Relaxed structures: Sr2Au3AgGa4

In Sr2Au3AgGa4, one Au atom in 9 (5-fold site) was replaced by Cu or In. All runs used one cell of 30 atoms, in which the atoms and the lattice relaxed.

Sr2Au3AgGa4 (C222), relaxed in r2SCAN (our DFT code):
{"group": "C222", "cell": {"a": 6.307, "b": 6.334, "c": 10.708}, "sites": [["Ag", "2a", 0, 0, 0], ["Au", "2b", 0, 0.5, 0], ["Au", "4k", 0.25, 0.25, 0.6301], ["Ga", "2c", 0, 0.5, 0.5], ["Ga", "2d", 0, 0, 0.5], ["Ga", "4k", 0.25, 0.25, 0.8712], ["Sr", "4k", 0.25, 0.25, 0.2521]]}

Sr2Au3AgGa4 (C222), relaxed in PBEsol (our DFT code):
{"group": "C222", "cell": {"a": 6.246, "b": 6.275, "c": 10.662}, "sites": [["Ag", "2a", 0, 0, 0], ["Au", "2b", 0, 0.5, 0], ["Au", "4k", 0.25, 0.25, 0.6312], ["Ga", "2c", 0, 0.5, 0.5], ["Ga", "2d", 0, 0, 0.5], ["Ga", "4k", 0.25, 0.25, 0.8708], ["Sr", "4k", 0.25, 0.25, 0.252]]}

Sr2Au3AgGa4 (C222), relaxed in vdW-DF2 (VASP):
{"group": "C222", "cell": {"a": 6.656, "b": 6.697, "c": 11.118}, "sites": [["Ag", "2a", 0, 0, 0], ["Au", "2b", 0, 0.5, 0], ["Au", "4k", 0.25, 0.25, 0.6348], ["Ga", "2c", 0, 0.5, 0.5], ["Ga", "2d", 0, 0, 0.5], ["Ga", "4k", 0.25, 0.25, 0.8745], ["Sr", "4k", 0.25, 0.25, 0.2472]]}

Sr2Au3AgGa4 (C222), relaxed in HSE06 (our DFT code):
{"group": "C222", "cell": {"a": 6.335, "b": 6.357, "c": 10.786}, "sites": [["Ag", "2a", 0, 0, 0], ["Au", "2b", 0, 0.5, 0], ["Au", "4k", 0.25, 0.25, 0.6308], ["Ga", "2c", 0, 0.5, 0.5], ["Ga", "2d", 0, 0, 0.5], ["Ga", "4k", 0.25, 0.25, 0.8714], ["Sr", "4k", 0.25, 0.25, 0.2524]]}

Cu substituting for Au (5-fold site) in Sr2Au3AgGa4 (C222), 1 in 9, relaxed in r2SCAN (our DFT code):
30
Lattice="-4.4392 -4.4406 0 -4.4776 8.9196 0 0 0 -10.6587" pbc="T T T"
Ga -6.652 -0.007 -9.256
Ga -2.252 0.033 -9.256
Ga -6.691 4.473 -9.341
Sr -4.471 6.693 -8.043
Sr -4.423 -2.235 -7.919
Sr -4.481 2.26 -7.919
Au -2.192 -0.026 -6.682
Au -6.691 4.473 -6.747
Au -2.273 4.492 -6.682
Ga -4.452 0.013 -5.332
Ga -2.232 2.233 -5.333
Ga -6.852 2.28 -5.257
Ga -4.498 4.634 -5.254
Ga -6.529 6.665 -5.257
Ga -4.444 8.752 -5.254
Au -4.39 -2.27 -4.032
Au -4.514 2.295 -4.032
Cu -4.471 6.693 -3.86
Sr -6.673 0.014 -2.72
Sr -2.231 0.011 -2.72
Sr -6.691 4.473 -2.652
Ga -4.459 -2.198 -1.428
Ga -4.445 2.223 -1.428
Ga -4.471 6.693 -1.411
Au -2.234 -2.187 -0.014
Ag -4.452 0.013 -0.012
Ag -0.038 0.021 -0.018
Au -6.669 2.212 -0.014
Au -2.232 2.233 -0.012
Ag -4.426 4.445 -0.018

Cu substituting for Au (5-fold site) in Sr2Au3AgGa4 (C222), 1 in 9, relaxed in PBEsol (our DFT code):
30
Lattice="-4.3977 -4.3989 0 -4.4366 8.8368 0 0 0 -10.6087" pbc="T T T"
Ga -6.629 4.431 -9.268
Ga -6.602 0.004 -9.22
Ga -2.219 0.022 -9.22
Sr -4.43 6.631 -7.987
Sr -4.385 -2.211 -7.893
Sr -4.436 2.237 -7.893
Au -2.177 -0.021 -6.67
Au -6.629 4.431 -6.704
Au -2.246 4.445 -6.67
Ga -4.411 0.013 -5.306
Ga -2.212 2.212 -5.306
Ga -6.767 2.248 -5.233
Ga -4.446 4.569 -5.231
Ga -6.491 6.615 -5.233
Ga -4.414 8.693 -5.231
Au -4.359 -2.239 -3.984
Au -4.462 2.265 -3.984
Cu -4.43 6.631 -3.859
Sr -6.612 0.015 -2.7
Sr -2.209 0.011 -2.7
Sr -6.629 4.431 -2.657
Ga -4.41 -2.186 -1.413
Ga -4.412 2.212 -1.413
Ga -4.43 6.631 -1.434
Au -2.2 -2.181 -0.016
Ag -4.411 0.013 -0.011
Ag -0.021 0.004 -0.02
Au -6.621 2.207 -0.016
Au -2.212 2.212 -0.011
Ag -4.403 4.421 -0.02

Cu substituting for Au (5-fold site) in Sr2Au3AgGa4 (C222), 1 in 9, relaxed in vdW-DF2 (VASP):
30
Lattice="-4.7023 -4.7014 0 -4.729 9.4294 0 0 0 -11.0253" pbc="T T T"
Ag -4.711 0.009 -11.014
Au -2.36 2.36 -11.008
Ga -7.076 4.724 -9.671
Ga -7.063 0.016 -9.629
Ga -2.359 0.002 -9.629
Sr -4.678 -2.376 -8.26
Sr -4.744 2.394 -8.26
Sr -4.725 7.074 -8.318
Au -2.323 -0.023 -6.972
Au -7.076 4.724 -6.995
Au -2.397 4.742 -6.972
Ga -4.711 0.009 -5.526
Ga -2.36 2.36 -5.526
Ga -7.201 2.382 -5.426
Ga -4.735 4.85 -5.42
Ga -6.95 7.065 -5.426
Ga -4.714 9.299 -5.42
Au -4.675 -2.38 -4.07
Au -4.748 2.397 -4.07
Cu -4.725 7.074 -4.07
Sr -7.046 -0.008 -2.736
Sr -2.377 0.025 -2.736
Sr -7.076 4.724 -2.719
Ga -4.725 7.074 -1.572
Ga -4.695 -2.356 -1.382
Ga -4.727 2.374 -1.382
Au -7.128 2.361 -0.038
Ag -4.707 4.768 -0.034
Au -7.023 7.086 -0.038
Ag -4.742 9.381 -0.034

Cu substituting for Au (5-fold site) in Sr2Au3AgGa4 (C222), 1 in 9, relaxed in HSE06 (our DFT code):
30
Lattice="-4.4475 -4.4482 0 -4.5546 9.0034 0 0 0 -10.6914" pbc="T T T"
Ga -6.761 4.537 -9.507
Ga -6.654 -0.015 -9.226
Ga -2.313 0.086 -9.226
Sr -4.537 6.761 -8.131
Sr -4.439 -2.228 -7.915
Sr -4.528 2.3 -7.915
Au -6.761 4.537 -6.899
Au -2.171 -0.048 -6.643
Au -2.348 4.568 -6.643
Ga -4.483 0.036 -5.343
Ga -2.259 2.26 -5.343
Ga -6.941 2.396 -5.284
Ga -8.901 4.357 -5.283
Ga -4.62 4.718 -5.283
Ga -6.58 6.679 -5.284
Au -4.382 -2.293 -4.085
Au -4.585 2.364 -4.085
Cu -4.537 6.761 -3.776
Sr -2.235 0.007 -2.766
Sr -2.284 4.512 -2.766
Sr -6.761 4.537 -2.588
Ga -4.528 -2.139 -1.485
Ga -4.439 2.211 -1.485
Ga -4.537 6.761 -1.26
Au -2.321 -2.114 -0.013
Ag -4.483 0.036 -0.008
Ag -0.122 0.109 -0.016
Au -6.646 2.186 -0.013
Au -2.259 2.26 -0.009
Ag -4.397 4.411 -0.016

In substituting for Au (5-fold site) in Sr2Au3AgGa4 (C222), 1 in 9, relaxed in r2SCAN (our DFT code):
30
Lattice="-4.5214 -4.523 0 -4.5194 9.0441 0 0 0 -10.612" pbc="T T T"
Au -2.333 -2.225 -10.598
Ag -4.521 -0.001 -10.606
Ag -0.037 0.073 -10.604
Au -6.709 2.224 -10.598
Au -2.26 2.261 -10.605
Ag -4.483 4.449 -10.604
Ga -6.78 4.521 -9.327
Ga -6.766 -0.017 -9.245
Ga -2.275 0.016 -9.245
Sr -4.532 -2.249 -7.95
Sr -4.509 2.248 -7.95
Sr -4.52 6.783 -7.961
Au -6.78 4.521 -6.753
Au -6.778 -0.004 -6.666
Au -2.264 0.003 -6.666
Ga -4.497 -4.437 -5.364
Ga -2.344 -2.285 -5.361
Ga -6.697 2.284 -5.361
Ga -4.544 4.435 -5.364
Ga -4.521 -0.001 -5.309
Ga -2.26 2.261 -5.31
Au -4.53 -2.252 -3.925
Au -4.511 2.25 -3.925
In -4.52 6.783 -3.872
Sr -6.756 -0.028 -2.679
Sr -2.285 0.027 -2.679
Sr -6.78 4.521 -2.616
Ga -4.548 -2.233 -1.369
Ga -4.494 2.232 -1.369
Ga -4.52 6.783 -1.134

In substituting for Au (5-fold site) in Sr2Au3AgGa4 (C222), 1 in 9, relaxed in PBEsol (our DFT code):
30
Lattice="-4.474 -4.4761 0 -4.4846 8.9627 0 0 0 -10.5611" pbc="T T T"
Ag -4.478 0.004 -10.557
Ag -0.055 0.094 -10.553
Au -2.241 2.242 -10.556
Ag -4.426 4.389 -10.553
Au -2.33 -2.184 -10.546
Au -6.625 2.191 -10.546
Ga -6.72 4.485 -9.301
Ga -6.691 -0.021 -9.183
Ga -2.264 0.028 -9.183
Sr -4.485 -2.226 -7.901
Sr -4.47 2.233 -7.901
Sr -4.483 6.723 -7.944
Au -6.72 4.485 -6.749
Au -2.234 -0.003 -6.634
Au -2.247 4.486 -6.634
Ga -4.44 -4.418 -5.336
Ga -2.293 -2.272 -5.334
Ga -4.478 0.004 -5.286
Ga -2.241 2.242 -5.287
Ga -6.662 2.279 -5.334
Ga -4.515 4.425 -5.336
Au -4.476 -2.236 -3.917
Au -4.479 2.243 -3.917
In -4.483 6.723 -3.804
Sr -6.69 -0.022 -2.676
Sr -2.265 0.029 -2.676
Sr -6.72 4.485 -2.586
Ga -4.513 -2.197 -1.387
Ga -4.442 2.204 -1.387
Ga -4.483 6.723 -1.097

In substituting for Au (5-fold site) in Sr2Au3AgGa4 (C222), 1 in 9, relaxed in vdW-DF2 (VASP):
30
Lattice="-4.7832 -4.7881 0 -4.7274 9.5204 0 0 0 -11.12" pbc="T T T"
Au -2.4 -2.387 -11.11
Ag -4.765 -0.019 -11.085
Au -7.13 2.35 -11.11
Au -2.373 2.375 -11.079
Ga -7.128 4.742 -9.771
Ga -2.37 -0.019 -9.726
Ga -2.376 4.77 -9.726
Sr -4.78 -2.397 -8.42
Sr -4.749 2.359 -8.42
Sr -4.737 7.136 -8.374
Au -7.082 -0.083 -7.067
Au -2.447 0.046 -7.067
Au -7.128 4.742 -7.119
Ga -4.796 -4.654 -5.65
Ga -4.733 4.616 -5.65
Ga -2.526 -2.385 -5.638
Ga -7.003 2.348 -5.638
Ga -4.765 -0.019 -5.523
Ga -2.373 2.375 -5.529
In -4.737 7.136 -4.143
Au -4.788 -2.391 -3.987
Au -4.741 2.354 -3.987
Sr -7.104 -0.075 -2.699
Sr -2.425 0.037 -2.699
Sr -7.128 4.742 -2.697
Ga -4.774 -2.398 -1.341
Ga -4.755 2.361 -1.341
Ga -4.737 7.136 -1.315
Ag -0.01 0.005 -0.004
Ag -4.736 4.746 -0.004

In substituting for Au (5-fold site) in Sr2Au3AgGa4 (C222), 1 in 9, relaxed in HSE06 (our DFT code):
30
Lattice="-4.548 -4.5494 0 -4.5454 9.0961 0 0 0 -10.6512" pbc="T T T"
Au -2.353 -2.233 -10.639
Ag -4.547 -0.001 -10.644
Ag -0.043 0.081 -10.644
Au -6.741 2.231 -10.639
Au -2.273 2.274 -10.645
Ag -4.503 4.467 -10.644
Ga -6.82 4.547 -9.379
Ga -6.802 -0.022 -9.285
Ga -2.292 0.02 -9.285
Sr -4.557 -2.264 -7.975
Sr -4.537 2.262 -7.975
Sr -4.546 6.822 -7.991
Au -6.82 4.547 -6.787
Au -2.274 0 -6.694
Au -2.272 4.548 -6.694
Ga -4.522 -4.467 -5.384
Ga -2.353 -2.3 -5.38
Ga -6.741 2.299 -5.38
Ga -4.573 4.465 -5.384
Ga -4.547 -0.001 -5.329
Ga -2.273 2.274 -5.33
Au -4.554 -2.267 -3.937
Au -4.54 2.265 -3.937
In -4.546 6.822 -3.868
Sr -6.797 -0.028 -2.694
Sr -2.298 0.027 -2.694
Sr -6.82 4.547 -2.626
Ga -4.579 -2.242 -1.372
Ga -4.516 2.24 -1.372
Ga -4.546 6.822 -1.113
